Relaxed structures from a DFT study of Er on Ti's site in TiO2 (I41/amd)

They can include metastable forms and reference structures, such as a clean host or a free molecule. Learned potentials proposed many of the starting structures, and made any amorphous part.

A periodic cell (ErO48Ti23, charge -1), relaxed in r2SCAN:
72
Lattice="0 0 9.58 -7.5551 7.5551 0 -9.4438 -1.8888 4.79" pbc="T T T"
Ti -3.82 2.845 1.24
Ti -7.544 6.57 1.156
O -5.687 2.838 1.631
O -9.438 6.601 1.582
O -7.575 2.865 3.176
O -11.333 6.649 3.181
O -7.541 6.669 3.158
O -3.85 2.835 3.271
Ti -9.456 2.84 3.526
Ti -5.655 -0.941 3.597
Ti -5.689 2.818 3.628
Ti -9.431 6.627 3.559
O -9.44 0.941 3.774
O -9.43 4.794 3.914
O -5.719 0.931 4.025
O -1.919 0.966 4.008
O -13.218 4.72 4.003
O -5.708 4.723 4.006
O -9.441 -1.082 5.441
O -9.49 2.971 5.443
O -5.651 -0.946 5.587
O -13.248 2.841 5.586
O -5.661 2.827 5.602
O -9.454 6.633 5.554
Ti -9.455 4.764 5.942
Er -9.445 0.945 5.986
Ti -5.625 0.934 6.034
Ti -1.882 0.954 5.988
Ti -13.221 4.723 5.988
Ti -5.672 4.719 5.986
O -3.758 0.948 6.42
O -15.106 4.707 6.389
O -7.564 4.727 6.37
O -11.34 4.758 6.391
O -7.418 0.941 6.537
O -11.471 0.967 6.534
O -9.451 4.657 7.946
O -1.863 0.902 7.96
O -13.219 4.714 7.972
O -5.661 4.671 7.966
O -5.586 0.932 8.059
O -9.439 0.943 8.202
Ti -7.566 4.697 8.349
Ti -11.355 0.95 8.447
Ti -3.759 0.955 8.417
Ti -15.112 4.712 8.38
Ti -11.326 4.731 8.379
Ti -7.552 0.933 8.451
O -7.541 6.533 8.702
O -7.5 -0.965 8.806
O -7.512 2.809 8.804
O -3.713 2.843 8.82
O -11.372 2.851 8.805
O -11.281 6.606 8.798
O -7.554 4.703 10.344
O -7.521 0.933 10.44
O -11.371 0.959 10.435
O -3.785 0.953 10.395
O -15.098 4.709 10.372
O -11.355 4.738 10.371
Ti -7.534 -0.963 10.779
Ti -7.563 2.827 10.779
Ti -11.355 2.855 10.775
Ti -11.327 6.616 10.778
O -9.431 -0.978 11.116
O -9.458 2.87 11.119
O -5.651 -0.953 11.185
O -13.238 2.852 11.182
O -11.351 2.878 12.749
O -7.533 -0.995 12.751
Ti -9.435 -0.968 13.105
Ti -13.231 2.828 13.175

A periodic cell (ErO48Ti23, charge +1), relaxed in r2SCAN:
72
Lattice="0 0 9.58 -7.5551 7.5551 0 -9.4438 -1.8888 4.79" pbc="T T T"
Ti -3.876 2.817 1.214
Ti -7.428 6.574 1.227
O -5.721 2.866 1.63
O -9.366 6.84 1.559
O -7.605 2.85 3.145
O -11.302 6.672 3.128
O -7.506 6.694 3.19
O -3.899 2.863 3.29
Ti -9.457 2.967 3.51
Ti -9.402 6.701 3.545
Ti -5.609 -0.997 3.557
Ti -5.753 2.795 3.64
O -9.532 0.973 3.802
O -9.474 4.842 3.894
O -5.751 0.895 3.993
O -1.911 0.993 4.038
O -13.241 4.692 3.986
O -5.732 4.692 4.056
O -9.238 3.037 5.441
O -5.476 -1.03 5.532
O -8.622 -0.829 5.648
O -13.133 2.789 5.57
O -5.893 2.755 5.624
O -9.474 6.665 5.553
Ti -5.633 0.815 5.955
Ti -1.903 0.966 6.018
Er -9.595 1.096 5.989
Ti -5.709 4.645 6.02
Ti -13.161 4.658 5.986
Ti -9.43 4.821 5.97
O -7.671 0.117 6.341
O -3.832 0.962 6.358
O -15.026 4.529 6.441
O -11.289 4.635 6.405
O -7.559 4.882 6.449
O -11.537 0.738 6.534
O -5.833 0.963 7.848
O -1.94 0.95 7.967
O -13.192 4.74 7.986
O -5.694 4.74 8.018
O -9.437 4.786 7.985
O -9.475 1.03 8.176
Ti -3.844 0.962 8.353
Ti -15.056 4.665 8.417
Ti -11.314 4.741 8.398
Ti -7.574 4.787 8.41
Ti -7.674 0.88 8.54
Ti -11.463 0.961 8.466
O -11.353 6.638 8.748
O -7.529 -0.993 8.842
O -3.842 2.824 8.78
O -11.387 2.857 8.805
O -7.564 2.883 8.796
O -7.572 6.774 8.914
O -3.939 0.947 10.316
O -7.555 0.935 10.403
O -11.388 0.963 10.439
O -15.064 4.672 10.405
O -11.286 4.763 10.374
O -7.579 4.775 10.408
Ti -7.576 2.843 10.746
Ti -11.258 6.653 10.747
Ti -7.454 -1.049 10.777
Ti -11.361 2.863 10.778
O -9.464 2.885 11.115
O -5.619 -0.987 11.15
O -9.436 -0.946 11.151
O -13.263 2.782 11.182
O -7.508 -0.971 12.715
O -11.357 2.887 12.747
Ti -9.38 -0.825 13.013
Ti -13.24 2.815 13.156

A periodic cell (ErO48Ti23, charge +3, atomic moments summing to 1.7 μB), relaxed in r2SCAN:
72
Lattice="0 0 9.58 -7.5551 7.5551 0 -9.4438 -1.8888 4.79" pbc="T T T"
Ti -3.85 2.845 1.235
Ti -7.513 6.311 1.215
O -9.357 6.812 1.507
O -5.736 2.813 1.652
O -7.517 6.667 3.142
O -11.285 6.756 3.141
O -7.693 2.644 3.196
O -3.943 2.843 3.301
Ti -9.492 3.251 3.45
Ti -9.392 6.864 3.482
Ti -5.588 -0.962 3.587
Ti -5.821 2.777 3.635
O -9.411 4.971 3.766
O -5.75 0.903 4.026
O -1.77 1.095 3.989
O -13.156 4.705 3.982
O -5.817 4.675 3.997
O -9.387 0.461 4.202
O -9.447 -0.512 5.169
O -9.446 3.146 5.333
O -9.508 6.716 5.477
O -5.605 -0.966 5.565
O -13.294 2.83 5.593
O -5.768 2.793 5.613
Ti -5.648 0.891 6.005
Ti -1.934 1.031 5.983
Ti -13.218 4.712 5.963
Ti -5.67 4.664 5.994
Ti -9.474 4.93 5.973
Er -9.451 1.371 6.331
O -15.127 4.786 6.339
O -3.767 0.957 6.402
O -11.334 4.773 6.381
O -7.566 4.816 6.414
O -7.455 0.762 6.579
O -11.482 0.949 6.592
O -1.804 0.915 7.92
O -9.454 4.703 7.915
O -5.687 4.585 7.998
O -13.226 4.657 7.953
O -5.548 1.002 8.054
Ti -7.57 4.565 8.331
Ti -3.692 0.984 8.409
Ti -15.096 4.641 8.366
Ti -11.348 4.771 8.368
Ti -7.329 0.82 8.48
Ti -11.614 1.043 8.506
O -9.436 0.972 8.503
O -7.488 -1.011 8.787
O -7.688 2.72 8.772
O -3.648 2.845 8.831
O -11.308 2.872 8.79
O -7.536 6.467 8.85
O -11.273 6.632 8.767
O -15.036 4.65 10.341
O -3.825 0.968 10.367
O -7.568 4.582 10.424
O -11.296 4.762 10.368
O -7.441 0.842 10.451
O -11.471 0.997 10.465
Ti -7.413 -1.069 10.748
Ti -11.275 6.648 10.745
Ti -7.6 2.647 10.811
Ti -11.365 2.896 10.792
O -9.401 -1.089 11.018
O -9.48 2.843 11.108
O -5.597 -1.003 11.173
O -13.248 2.859 11.205
O -7.519 -1.083 12.721
Ti -9.373 -1.332 12.825
O -11.316 2.823 12.768
Ti -13.238 2.818 13.181

A periodic cell (ErO48Ti23, charge +2, atomic moments summing to 0.9 μB), relaxed in r2SCAN:
72
Lattice="0 0 9.58 -7.5551 7.5551 0 -9.4438 -1.8888 4.79" pbc="T T T"
Ti -3.901 2.823 1.204
Ti -7.537 6.436 1.248
O -5.739 2.858 1.642
O -9.391 6.853 1.564
O -11.315 6.647 3.13
O -7.618 2.806 3.164
O -7.54 6.657 3.202
O -3.897 2.846 3.302
Ti -9.474 2.953 3.533
Ti -5.624 -0.988 3.571
Ti -5.75 2.799 3.636
Ti -9.436 6.69 3.566
O -9.482 0.854 3.856
O -9.469 4.799 3.895
O -5.751 0.899 3.996
O -1.917 0.984 4.016
O -13.209 4.699 3.99
O -5.746 4.693 4.034
O -5.475 -1.001 5.548
O -9.296 2.995 5.467
O -9.503 6.648 5.542
O -13.235 2.808 5.585
O -5.873 2.773 5.624
O -8.18 -0.71 5.689
Ti -5.541 0.875 5.952
Ti -1.902 0.97 5.974
Er -9.619 1.058 5.994
Ti -13.172 4.685 5.984
Ti -5.696 4.66 6.006
Ti -9.444 4.809 5.974
O -7.534 0.306 6.329
O -3.783 0.998 6.362
O -11.303 4.629 6.4
O -15.094 4.678 6.397
O -7.566 4.854 6.444
O -11.557 0.797 6.532
O -1.928 0.903 7.942
O -5.779 0.983 7.865
O -13.214 4.689 7.968
O -9.441 4.805 7.977
O -5.701 4.753 8.011
O -9.448 0.973 8.162
Ti -3.831 0.955 8.372
Ti -15.088 4.674 8.396
Ti -11.331 4.733 8.392
Ti -7.571 4.741 8.387
Ti -11.476 0.971 8.468
Ti -7.649 0.909 8.557
O -7.497 -0.98 8.792
O -3.819 2.827 8.794
O -11.364 2.85 8.805
O -7.564 2.874 8.796
O -11.38 6.625 8.75
O -7.536 6.8 8.983
O -3.926 0.947 10.323
O -7.553 0.917 10.415
O -11.389 0.962 10.429
O -15.073 4.672 10.371
O -11.28 4.749 10.375
O -7.635 4.707 10.418
Ti -11.285 6.638 10.741
Ti -7.432 -1.06 10.752
Ti -7.598 2.788 10.796
Ti -11.365 2.858 10.787
O -9.437 -0.966 11.072
O -5.618 -0.98 11.145
O -9.476 2.843 11.14
O -13.262 2.797 11.188
O -7.519 -1.028 12.676
O -11.357 2.83 12.769
Ti -9.419 -0.896 12.911
Ti -13.249 2.822 13.172

A periodic cell (ErO48Ti23, charge +1), relaxed in r2SCAN:
72
Lattice="0 0 9.58 -7.5551 7.5551 0 -9.4438 -1.8888 4.79" pbc="T T T"
Ti -3.802 2.822 1.209
Ti -7.522 6.603 1.164
O -5.688 2.856 1.598
O -9.412 6.656 1.558
O -11.306 6.615 3.146
O -3.851 2.836 3.218
O -7.586 2.885 3.196
O -7.529 6.684 3.159
Ti -9.401 6.607 3.548
Ti -5.595 -1.019 3.554
Ti -9.494 2.835 3.559
Ti -5.728 2.882 3.561
O -9.375 0.949 3.828
O -5.655 0.925 3.916
O -9.446 4.788 3.916
O -1.934 0.969 4.017
O -13.208 4.681 3.97
O -5.696 4.736 3.986
O -9.285 -1.036 5.486
O -5.581 -0.965 5.522
O -5.661 2.806 5.537
O -9.436 2.967 5.47
O -9.439 6.636 5.549
O -13.21 2.807 5.558
Ti -5.43 0.916 5.782
Ti -1.785 0.954 5.93
Ti -13.204 4.683 5.963
Ti -5.682 4.679 5.99
Ti -9.45 4.77 5.95
Er -9.352 0.976 6.077
O -15.074 4.698 6.387
O -11.33 4.732 6.377
O -7.559 4.723 6.383
O -11.419 0.938 6.488
O -3.723 0.935 6.468
O -7.181 0.855 6.717
O -6.059 1.02 7.701
O -1.81 0.937 8.029
O -13.218 4.72 7.956
O -9.461 4.705 7.951
O -5.682 4.654 7.965
O -9.5 0.931 8.249
Ti -3.54 0.935 8.408
Ti -11.457 0.969 8.427
Ti -15.084 4.725 8.363
Ti -11.333 4.725 8.36
Ti -7.575 4.73 8.359
Ti -7.765 0.953 8.747
O -11.387 6.639 8.748
O -7.557 6.564 8.731
O -3.854 2.783 8.768
O -11.39 2.85 8.796
O -7.509 -0.956 8.865
O -7.607 2.831 8.863
O -11.319 4.743 10.347
O -3.769 0.942 10.363
O -11.377 0.952 10.423
O -15.092 4.673 10.381
O -7.537 4.739 10.373
O -7.58 0.934 10.568
Ti -7.495 -1.064 10.809
Ti -11.351 2.851 10.772
Ti -7.578 2.922 10.824
Ti -11.297 6.603 10.752
O -9.472 2.896 11.149
O -9.414 -0.987 11.155
O -5.631 -0.969 11.157
O -13.241 2.84 11.178
O -7.496 -1.035 12.768
O -11.362 2.798 12.759
Ti -9.323 -0.925 13.169
Ti -13.249 2.79 13.154

A periodic cell (ErO96Ti47, charge -1), relaxed in r2SCAN:
144
Lattice="0 -7.5551 9.58 0 7.5551 9.58 -11.3326 -7.5551 0" pbc="T T T"
O -3.781 -2.831 0.794
Ti -7.51 -4.727 1.244
O -5.633 -4.723 1.632
O -1.891 -0.965 1.603
O -3.748 -4.723 3.194
O -3.779 -0.928 3.187
O 0 -0.923 3.174
O -7.484 -4.726 3.264
Ti -9.45 -8.492 3.59
Ti -5.643 -4.723 3.629
Ti -5.668 -0.944 3.599
Ti -1.884 -0.941 3.589
Ti -9.434 -4.721 3.654
O -9.412 -6.615 4.016
O -5.629 -6.619 4.016
O -5.63 -2.826 4.016
O -1.887 -2.829 3.991
O -1.919 0.941 4.016
O -9.432 -8.5 5.581
O -9.382 -4.721 5.636
O -5.658 -4.722 5.608
O -1.884 -4.724 5.581
O -5.669 -0.944 5.593
O -1.902 -0.948 5.581
O -1.954 2.831 5.637
Ti -9.439 -10.381 5.979
Ti -9.429 -6.614 5.995
Ti -5.66 -6.615 5.997
Ti -9.429 -2.826 5.996
Ti -5.66 -2.829 5.996
Ti -1.896 -2.832 5.979
Ti -5.675 0.939 5.997
Ti -1.904 0.937 5.996
O -0.001 -2.797 6.339
O -7.542 -6.631 6.402
O -3.781 -6.607 6.399
O -7.542 -2.812 6.402
O -3.78 -2.835 6.399
O -3.793 0.923 6.402
O -0.001 0.962 6.366
O -0.001 4.702 6.366
O -9.441 -10.362 7.96
O -9.431 -6.596 7.97
O -5.658 -6.607 7.989
O -1.893 -6.637 7.959
O -9.431 -2.847 7.97
O -5.659 -2.836 7.988
O -1.896 -2.805 7.958
O -5.675 0.947 7.988
O -1.903 0.955 7.97
O -1.903 4.709 7.971
Ti 0 -2.826 8.325
Ti 0 0.954 8.343
Ti -0.002 4.71 8.343
Ti -7.563 -10.399 8.394
Ti -7.549 -6.616 8.389
Ti -3.772 -6.601 8.393
Ti -7.55 -2.835 8.388
Ti -3.774 -2.836 8.393
Ti -7.562 0.948 8.393
Ti -3.785 0.946 8.388
O 0.001 -4.723 8.567
O -11.328 -8.443 8.713
O -11.33 -1.002 8.713
O -7.556 -8.502 8.796
O -3.779 -8.496 8.796
O -7.548 -4.724 8.794
O -3.76 -4.719 8.809
O -7.554 -0.946 8.796
O -3.779 -0.943 8.796
O -3.784 2.835 8.793
O 0.001 2.833 8.769
O -0.006 -6.747 10.244
O -0.015 -2.697 10.243
O -0.003 0.964 10.345
O -0.002 4.702 10.345
O -7.534 -10.392 10.38
O -7.557 -6.613 10.375
O -3.8 -6.607 10.38
O -7.556 -2.836 10.374
O -3.8 -2.83 10.38
O -7.538 0.942 10.38
O -3.782 0.947 10.374
Ti -0.002 -0.907 10.739
Ti 0 6.572 10.74
Ti -7.557 -8.507 10.782
Ti -3.779 -8.494 10.782
Ti -7.572 -4.726 10.781
Ti -3.826 -4.718 10.823
Er -0.001 -4.722 10.784
Ti -7.555 -0.946 10.781
Ti -3.78 -0.943 10.781
Ti -3.763 2.837 10.781
Ti -0.001 2.833 10.759
O -9.446 -8.485 11.182
O -5.668 -8.499 11.193
O -9.453 -4.722 11.18
O -5.702 -4.721 11.214
O -9.444 -0.963 11.183
O -5.668 -0.944 11.193
O -1.893 -0.921 11.183
O -1.882 2.833 11.18
O -9.304 -12.274 11.318
O -2.032 -4.719 11.319
O -7.556 -8.513 12.767
O -7.587 -4.722 12.774
O -3.85 -4.722 12.846
O -3.779 -0.96 12.767
O -0.001 -0.967 12.755
O -7.556 -0.932 12.767
O -0.001 2.833 12.758
O 0 -4.722 13.001
Ti -9.451 -8.504 13.17
Ti -9.456 -4.721 13.177
Ti -5.695 -4.721 13.21
Ti -1.911 -4.724 13.236
Ti -1.885 -0.952 13.169
Ti -5.667 -0.945 13.18
Ti -1.88 2.831 13.177
O -9.411 -10.385 13.597
O -9.448 -6.616 13.571
O -5.705 -6.618 13.597
O -9.447 -2.827 13.573
O -5.704 -2.826 13.596
O -1.92 -2.829 13.597
O -1.887 0.937 13.573
O -9.435 -8.495 15.162
O -9.453 -4.72 15.161
O -5.678 -4.721 15.189
O -5.668 -0.944 15.173
O -1.904 -0.944 15.161
Ti -9.44 -6.612 15.559
Ti -5.675 -2.828 15.577
Ti -1.904 -2.83 15.576
Ti -1.896 0.937 15.558
O -0.003 0.907 15.918
O -7.556 -6.608 15.979
O -7.554 -2.837 15.979
O -3.792 -2.813 15.983
O -9.439 -6.638 17.539
O -5.676 -2.836 17.569
Ti -0.004 0.932 17.904
Ti -3.786 -2.828 17.969
O -7.573 -4.725 18.388

A periodic cell (ErO96Ti47, charge +1), relaxed in r2SCAN:
144
Lattice="0 -7.5551 9.58 0 7.5551 9.58 -11.3326 -7.5551 0" pbc="T T T"
O -3.769 -2.84 0.805
Ti -7.308 -4.73 1.003
O -1.885 -0.939 1.614
O -5.602 -4.721 1.689
O -9.064 -4.776 1.957
O -7.941 -4.647 2.932
O -11.326 -8.457 3.191
O -3.692 -4.726 3.249
O -3.783 -0.993 3.197
Ti -9.444 -8.492 3.598
Ti -5.425 -4.729 3.646
Ti -5.675 -0.965 3.589
Ti -1.881 -0.945 3.6
O -5.749 -6.574 3.988
Ti -9.647 -4.714 3.988
O -5.757 -2.881 3.989
O -1.851 -2.834 4.004
O -1.949 0.934 4.024
O -9.419 -6.613 4.102
O -9.437 -8.524 5.612
O -5.631 -4.727 5.597
O -1.864 -4.724 5.596
O -5.648 -0.971 5.573
O -1.899 -0.95 5.592
O -1.948 2.831 5.643
O -9.459 -4.718 5.808
Ti -9.459 -10.403 5.993
Ti -5.659 -6.619 6.013
Ti -5.667 -2.835 6.009
Ti -1.893 -2.824 5.994
Ti -5.654 0.927 5.975
Ti -1.897 0.935 6.003
Ti -9.43 -6.707 6.079
Ti -9.442 -2.733 6.082
O -7.544 -6.623 6.42
O -3.775 -6.604 6.4
O -7.55 -2.828 6.419
O -3.781 -2.845 6.397
O -0.003 -2.815 6.366
O -3.787 0.915 6.402
O -0.008 0.929 6.401
O -0.013 4.742 6.405
O -9.438 -10.366 7.964
O -9.435 -6.641 8.024
O -5.656 -6.603 7.986
O -1.89 -6.618 7.979
O -9.441 -2.799 8.024
O -5.659 -2.846 7.986
O -1.896 -2.827 7.975
O -5.664 0.922 7.969
O -1.911 0.971 7.987
O -1.914 4.69 7.987
Ti -7.56 -10.34 8.338
Ti -7.548 0.884 8.336
Ti -7.539 -6.608 8.402
Ti -3.763 -6.606 8.395
Ti -7.546 -2.846 8.399
Ti -3.772 -2.838 8.395
Ti -0.009 -2.833 8.361
Ti -3.785 0.925 8.386
Ti -0.019 0.944 8.373
Ti -0.028 4.728 8.38
O -11.311 -12.278 8.646
O -0.04 -0.903 8.743
O -0.047 6.57 8.748
O -7.54 -8.494 8.788
O -3.775 -8.499 8.803
O -11.324 -4.721 8.786
O -7.554 -4.726 8.798
O -3.762 -4.723 8.813
O -7.543 -0.959 8.788
O -3.777 -0.949 8.803
O -3.798 2.831 8.811
O -11.231 -14.279 10.287
O -7.541 -10.401 10.331
O -11.257 -10.273 10.287
O -7.504 0.943 10.333
O -11.324 -6.595 10.368
O -7.538 -6.62 10.384
O -3.789 -6.615 10.386
O -11.325 -2.848 10.373
O -7.536 -2.834 10.383
O -3.784 -2.834 10.384
O -3.778 0.946 10.384
Ti -11.288 -4.724 10.747
Ti -3.669 2.829 10.741
Ti -7.559 -8.508 10.787
Ti -3.771 -8.498 10.792
Ti -7.538 -4.728 10.776
Ti -3.788 -4.725 10.798
Ti -11.328 -0.972 10.76
Ti -7.551 -0.953 10.786
Ti -3.772 -0.951 10.791
Ti -0.003 -0.914 10.759
Er -11.239 -12.275 10.884
O -9.438 -8.483 11.199
O -5.669 -8.517 11.19
O -9.426 -4.721 11.184
O -5.676 -4.726 11.205
O -9.43 -0.965 11.2
O -5.665 -0.947 11.194
O -1.889 -0.946 11.194
O -1.858 2.828 11.205
O -1.968 -4.73 11.304
O -7.564 -8.533 12.77
O -11.293 -4.724 12.767
O -7.564 -4.722 12.773
O -3.846 -4.722 12.827
O 0 -0.97 12.768
O -7.559 -0.922 12.77
O -3.783 -0.907 12.779
O -0.047 -4.732 13.062
Ti -9.454 -8.493 13.179
Ti -9.416 -4.713 13.178
Ti -5.702 -4.724 13.204
Ti -2.007 -4.724 13.248
Ti -5.672 -0.935 13.173
Ti -1.885 -0.948 13.182
Ti -1.766 2.828 13.227
O -9.44 -6.613 13.58
O -5.696 -6.631 13.579
O -9.443 -2.824 13.578
O -5.695 -2.821 13.584
O -1.938 -2.829 13.603
O -1.855 0.94 13.588
O -9.47 -10.374 13.681
O -9.43 -8.47 15.193
O -9.434 -4.719 15.162
O -5.661 -4.727 15.175
O -5.646 -0.927 15.156
O -1.902 -0.945 15.172
Ti -9.45 -6.592 15.57
Ti -5.662 -2.828 15.561
Ti -1.902 -2.83 15.585
Ti -1.883 0.929 15.578
O -11.329 -6.632 15.946
O -7.545 -6.627 15.954
O -7.55 -2.819 15.954
O -3.79 -2.811 15.984
O -9.431 -6.636 17.544
O -5.668 -2.821 17.553
Ti -11.326 -6.603 17.942
Ti -3.791 -2.816 17.969
O -7.509 -4.728 18.292

A periodic cell (ErO96Ti47, charge +3, atomic moments summing to 1.7 μB), relaxed in r2SCAN:
144
Lattice="0 -7.5551 9.58 0 7.5551 9.58 -11.3326 -7.5551 0" pbc="T T T"
O -3.725 -2.811 0.801
Ti -7.516 -4.73 1.223
O -5.639 -4.694 1.631
O -1.844 -0.786 1.6
O -9.325 -4.84 1.796
O -3.741 -4.749 3.189
O -0.004 -1.033 3.225
O -3.761 -0.922 3.179
O -7.435 -4.683 3.287
Ti -9.438 -8.507 3.623
Ti -5.565 -4.736 3.65
Ti -5.663 -0.977 3.593
Ti -1.903 -0.949 3.617
Ti -9.203 -4.767 3.742
O -0.002 2.798 3.747
O -9.481 -6.623 4.041
O -5.632 -6.639 4.007
O -5.567 -2.842 4.028
O -1.922 -2.846 3.987
O -1.844 0.933 4.034
O -9.432 -8.513 5.602
O -1.851 -4.756 5.567
O -5.653 -4.739 5.61
O -5.66 -0.965 5.587
O -1.901 -0.957 5.599
O -9.249 -4.725 5.678
O -2.082 2.826 5.676
Ti -9.435 -10.44 5.964
Ti -9.412 -6.648 6.027
Ti -5.687 -6.643 5.98
Ti -1.9 -2.87 5.962
Ti -9.403 -2.846 6.014
Ti -5.643 -2.84 6.006
Ti -5.645 0.911 5.978
Ti -1.92 0.917 6.026
O -0.001 -2.773 6.299
O -7.539 -6.682 6.407
O -3.794 -6.624 6.382
O -11.331 -6.49 6.353
O -3.753 -2.854 6.418
O -7.522 -2.812 6.409
O -3.794 0.872 6.401
O -0.002 4.701 6.387
O -1.868 -6.62 7.902
O -9.503 -10.479 7.969
O -5.656 -6.607 7.987
O -9.43 -6.529 7.978
O -1.83 -2.921 7.971
O -9.44 -2.79 7.961
O -5.639 -2.825 8.009
O -5.674 0.946 7.986
O -1.903 1.033 7.973
O -1.894 4.765 7.967
Ti -0.001 -2.447 8.229
Ti -11.329 -6.413 8.267
Ti -0.005 4.723 8.301
Ti -7.583 -10.402 8.397
Ti -7.533 -6.61 8.404
Ti -3.788 -6.602 8.386
Ti -7.524 -2.816 8.391
Ti -3.747 -2.841 8.397
Ti -7.54 0.949 8.39
Ti -3.796 0.948 8.403
O -0.008 -0.727 8.585
O -7.607 -8.51 8.786
O -3.761 -8.483 8.79
O -7.541 -4.709 8.791
O -3.744 -4.727 8.813
O -11.331 -4.627 8.807
O -3.722 -0.95 8.786
O -7.572 -0.933 8.791
O -3.792 2.849 8.792
O 0 6.58 8.882
O -11.32 -12.687 9.016
O -0.044 -6.099 9.968
O 0 -2.541 10.126
O -0.008 1.008 10.3
O -7.6 -10.4 10.38
O -7.526 -6.614 10.369
O -3.834 -6.603 10.365
O -7.625 -2.815 10.379
O -3.746 -2.84 10.381
O -7.497 0.947 10.367
O -3.814 0.945 10.367
O 0.001 4.687 10.453
Ti -7.546 -8.508 10.767
Ti -3.775 -8.479 10.776
Ti -7.56 -4.714 10.755
Ti -3.822 -4.727 10.8
Ti -7.569 -0.929 10.779
Ti -3.799 -0.948 10.768
Ti -0.011 -0.783 10.789
Ti -3.781 2.845 10.756
Ti -0.005 2.795 10.839
Ti -0.003 6.396 10.868
Er -11.328 -11.814 11.195
O -5.659 -8.517 11.184
O -9.443 -8.44 11.166
O -9.455 -4.744 11.182
O -5.702 -4.687 11.208
O -5.684 -0.967 11.186
O -1.902 -0.888 11.168
O -9.496 -0.781 11.181
O -1.889 2.821 11.182
O -2.011 -4.808 11.375
O -0.007 -0.949 12.711
O -7.556 -8.618 12.761
O -7.601 -4.74 12.767
O -3.788 -1.041 12.764
O -7.581 -0.937 12.761
O -0.005 2.8 12.78
O -3.906 -4.728 12.863
Ti -9.428 -8.537 13.139
Ti -1.919 -0.977 13.148
Ti -9.452 -4.737 13.162
Ti -5.777 -4.737 13.224
Ti -5.68 -0.976 13.176
Ti -1.892 2.823 13.165
Ti -2.136 -4.769 13.317
O -9.585 -10.444 13.541
O -9.414 -6.646 13.534
O -1.782 -2.887 13.549
O -1.922 0.911 13.537
O -5.731 -6.642 13.588
O -9.427 -2.847 13.568
O -5.755 -2.845 13.606
O -9.357 -8.546 15.117
O -9.482 -4.761 15.148
O -1.972 -0.987 15.123
O -5.68 -4.738 15.188
O -5.675 -0.966 15.166
Ti -9.344 -6.653 15.482
Ti -1.984 0.916 15.485
Ti -5.69 -2.843 15.585
Ti -1.933 -2.841 15.587
O -11.331 -6.821 15.78
O -7.54 -6.624 15.965
O -7.579 -2.857 15.996
O -3.811 -2.811 15.991
O -9.463 -6.629 17.486
Ti -11.33 -6.908 17.603
O -5.694 -2.826 17.589
Ti -3.809 -2.815 17.973
O -7.587 -4.731 18.393

A periodic cell (ErO48Ti23, charge +3), relaxed in HSE06:
72
Lattice="0 0 9.58 -7.5551 7.5551 0 -9.4438 -1.8888 4.79" pbc="T T T"
Ti -3.856 2.846 1.224
Ti -7.513 6.283 1.224
O -9.364 6.77 1.524
O -5.734 2.804 1.661
O -7.52 6.664 3.135
O -11.298 6.752 3.13
O -7.69 2.696 3.184
O -3.957 2.835 3.298
Ti -9.502 3.282 3.442
Ti -9.403 6.865 3.474
Ti -5.591 -0.96 3.589
Ti -5.834 2.79 3.639
O -9.436 4.982 3.763
O -5.76 0.906 4.04
O -1.817 1.084 3.994
O -13.165 4.711 3.998
O -5.793 4.683 4.007
O -9.38 0.439 4.218
O -9.454 -0.493 5.153
O -9.45 3.162 5.318
O -9.49 6.704 5.475
O -5.621 -0.964 5.556
O -13.289 2.831 5.578
O -5.745 2.799 5.6
Ti -5.637 0.894 5.997
Ti -1.94 1.021 5.982
Ti -13.22 4.711 5.964
Ti -5.66 4.667 5.99
Ti -9.476 4.924 5.985
Er -9.453 1.407 6.335
O -15.128 4.755 6.35
O -3.762 0.942 6.413
O -11.337 4.779 6.394
O -7.556 4.801 6.427
O -7.429 0.806 6.595
O -11.504 0.971 6.604
O -1.806 0.91 7.908
O -13.228 4.67 7.941
O -9.455 4.683 7.906
O -5.679 4.601 7.986
O -5.528 0.978 8.064
Ti -7.555 4.563 8.323
Ti -3.67 0.979 8.42
Ti -15.095 4.649 8.364
Ti -11.353 4.767 8.367
Ti -7.284 0.827 8.481
Ti -11.654 1.037 8.507
O -9.437 0.964 8.496
O -7.475 -1.003 8.795
O -7.647 2.729 8.781
O -3.655 2.845 8.837
O -11.331 2.863 8.796
O -11.266 6.623 8.782
O -7.537 6.468 8.859
O -15.042 4.656 10.328
O -7.435 0.849 10.444
O -3.799 0.96 10.358
O -7.56 4.578 10.418
O -11.31 4.751 10.352
O -11.478 0.986 10.456
Ti -7.41 -1.07 10.745
Ti -11.283 6.633 10.744
Ti -7.597 2.638 10.812
Ti -11.366 2.884 10.784
O -9.402 -1.095 11.037
O -9.48 2.845 11.112
O -5.603 -1.004 11.18
O -13.247 2.859 11.216
O -7.523 -1.084 12.706
O -11.319 2.85 12.75
Ti -9.367 -1.341 12.826
Ti -13.233 2.825 13.181
